Relaxed structures: Mn2Ir2Co2GaSi

Biaxial strain was applied to Mn2Ir2Co2GaSi in the (001) plane. Positive strain is tensile. The atoms and the rest of the lattice relaxed, so that the only stress is the imposed one.

Mn2Ir2Co2GaSi (P-4m2), spin-polarized, relaxed in HSE06:
{"group": "P-4m2", "cell": {"a": 4.176, "c": 5.942}, "sites": [["Co", "2g", 0, 0.5, 0.2546], ["Ga", "1b", 0.5, 0.5, 0], ["Ir", "2g", 0, 0.5, 0.7372], ["Mn", "1a", 0, 0, 0], ["Mn", "1c", 0.5, 0.5, 0.5], ["Si", "1d", 0, 0, 0.5]]}

Mn2Ir2Co2GaSi (P-4m2), spin-polarized, relaxed in HISS:
{"group": "P-4m2", "cell": {"a": 4.185, "c": 5.958}, "sites": [["Co", "2g", 0, 0.5, 0.254], ["Ga", "1b", 0.5, 0.5, 0], ["Ir", "2g", 0, 0.5, 0.737], ["Mn", "1a", 0, 0, 0], ["Mn", "1c", 0.5, 0.5, 0.5], ["Si", "1d", 0, 0, 0.5]]}

Mn2Ir2Co2GaSi (P-4m2), -0.75% biaxial strain in the (001) plane, spin-polarized, relaxed in PBEsol:
{"group": "P-4m2", "cell": {"a": 4.074, "c": 5.917}, "sites": [["Co", "2g", 0, 0.5, 0.258], ["Ga", "1b", 0.5, 0.5, 0], ["Ir", "2g", 0, 0.5, 0.738], ["Mn", "1a", 0, 0, 0], ["Mn", "1c", 0.5, 0.5, 0.5], ["Si", "1d", 0, 0, 0.5]]}

Mn2Ir2Co2GaSi (P-4m2), -0.75% biaxial strain in the (001) plane, spin-polarized, relaxed in HSE06:
{"group": "P-4m2", "cell": {"a": 4.146, "c": 5.994}, "sites": [["Co", "2g", 0, 0.5, 0.2554], ["Ga", "1b", 0.5, 0.5, 0], ["Ir", "2g", 0, 0.5, 0.737], ["Mn", "1a", 0, 0, 0], ["Mn", "1c", 0.5, 0.5, 0.5], ["Si", "1d", 0, 0, 0.5]]}

Mn2Ir2Co2GaSi (P-4m2), -0.75% biaxial strain in the (001) plane, spin-polarized, relaxed in HISS:
{"group": "P-4m2", "cell": {"a": 4.154, "c": 6.012}, "sites": [["Co", "2g", 0, 0.5, 0.2546], ["Ga", "1b", 0.5, 0.5, 0], ["Ir", "2g", 0, 0.5, 0.7368], ["Mn", "1a", 0, 0, 0], ["Mn", "1c", 0.5, 0.5, 0.5], ["Si", "1d", 0, 0, 0.5]]}

Mn2Ir2Co2GaSi (P-4m2), +0.75% biaxial strain in the (001) plane, spin-polarized, relaxed in PBEsol:
{"group": "P-4m2", "cell": {"a": 4.135, "c": 5.792}, "sites": [["Co", "2g", 0, 0.5, 0.2563], ["Ga", "1b", 0.5, 0.5, 0], ["Ir", "2g", 0, 0.5, 0.7384], ["Mn", "1a", 0, 0, 0], ["Mn", "1c", 0.5, 0.5, 0.5], ["Si", "1d", 0, 0, 0.5]]}

Mn2Ir2Co2GaSi (P-4m2), +0.75% biaxial strain in the (001) plane, spin-polarized, relaxed in HSE06:
{"group": "P-4m2", "cell": {"a": 4.208, "c": 5.894}, "sites": [["Co", "2g", 0, 0.5, 0.2539], ["Ga", "1b", 0.5, 0.5, 0], ["Ir", "2g", 0, 0.5, 0.7374], ["Mn", "1a", 0, 0, 0], ["Mn", "1c", 0.5, 0.5, 0.5], ["Si", "1d", 0, 0, 0.5]]}

Mn2Ir2Co2GaSi (P-4m2), +0.75% biaxial strain in the (001) plane, spin-polarized, relaxed in HISS:
{"group": "P-4m2", "cell": {"a": 4.217, "c": 5.907}, "sites": [["Co", "2g", 0, 0.5, 0.2534], ["Ga", "1b", 0.5, 0.5, 0], ["Ir", "2g", 0, 0.5, 0.7373], ["Mn", "1a", 0, 0, 0], ["Mn", "1c", 0.5, 0.5, 0.5], ["Si", "1d", 0, 0, 0.5]]}

Mn2Ir2Co2GaSi (P-4m2), +1.5% biaxial strain in the (001) plane, spin-polarized, relaxed in PBEsol:
{"group": "P-4m2", "cell": {"a": 4.166, "c": 5.737}, "sites": [["Co", "2g", 0, 0.5, 0.2555], ["Ga", "1b", 0.5, 0.5, 0], ["Ir", "2g", 0, 0.5, 0.7385], ["Mn", "1a", 0, 0, 0], ["Mn", "1c", 0.5, 0.5, 0.5], ["Si", "1d", 0, 0, 0.5]]}

Mn2Ir2Co2GaSi (P-4m2), +1.5% biaxial strain in the (001) plane, spin-polarized, relaxed in HSE06:
{"group": "P-4m2", "cell": {"a": 4.24, "c": 5.851}, "sites": [["Co", "2g", 0, 0.5, 0.2533], ["Ga", "1b", 0.5, 0.5, 0], ["Ir", "2g", 0, 0.5, 0.7376], ["Mn", "1a", 0, 0, 0], ["Mn", "1c", 0.5, 0.5, 0.5], ["Si", "1d", 0, 0, 0.5]]}

Mn2Ir2Co2GaSi (P-4m2), +1.5% biaxial strain in the (001) plane, spin-polarized, relaxed in HISS:
{"group": "P-4m2", "cell": {"a": 4.248, "c": 5.864}, "sites": [["Co", "2g", 0, 0.5, 0.2531], ["Ga", "1b", 0.5, 0.5, 0], ["Ir", "2g", 0, 0.5, 0.7376], ["Mn", "1a", 0, 0, 0], ["Mn", "1c", 0.5, 0.5, 0.5], ["Si", "1d", 0, 0, 0.5]]}

Mn2Ir2Co2GaSi (P-4m2), +1.5% biaxial strain in the (001) plane, other dimensions held, spin-polarized, relaxed in PBEsol:
{"group": "P-4m2", "cell": {"a": 4.166, "c": 5.852}, "sites": [["Co", "2g", 0, 0.5, 0.257], ["Ga", "1b", 0.5, 0.5, 0], ["Ir", "2g", 0, 0.5, 0.7376], ["Mn", "1a", 0, 0, 0], ["Mn", "1c", 0.5, 0.5, 0.5], ["Si", "1d", 0, 0, 0.5]]}

Mn2Ir2Co2GaSi (P-4m2), +1.5% biaxial strain in the (001) plane, other dimensions held, spin-polarized, relaxed in HSE06:
{"group": "P-4m2", "cell": {"a": 4.24, "c": 5.941}, "sites": [["Co", "2g", 0, 0.5, 0.2539], ["Ga", "1b", 0.5, 0.5, 0], ["Ir", "2g", 0, 0.5, 0.7369], ["Mn", "1a", 0, 0, 0], ["Mn", "1c", 0.5, 0.5, 0.5], ["Si", "1d", 0, 0, 0.5]]}

Mn2Ir2Co2GaSi (P-4m2), +1.5% biaxial strain in the (001) plane, other dimensions held, spin-polarized, relaxed in HISS:
{"group": "P-4m2", "cell": {"a": 4.248, "c": 5.958}, "sites": [["Co", "2g", 0, 0.5, 0.2539], ["Ga", "1b", 0.5, 0.5, 0], ["Ir", "2g", 0, 0.5, 0.7369], ["Mn", "1a", 0, 0, 0], ["Mn", "1c", 0.5, 0.5, 0.5], ["Si", "1d", 0, 0, 0.5]]}
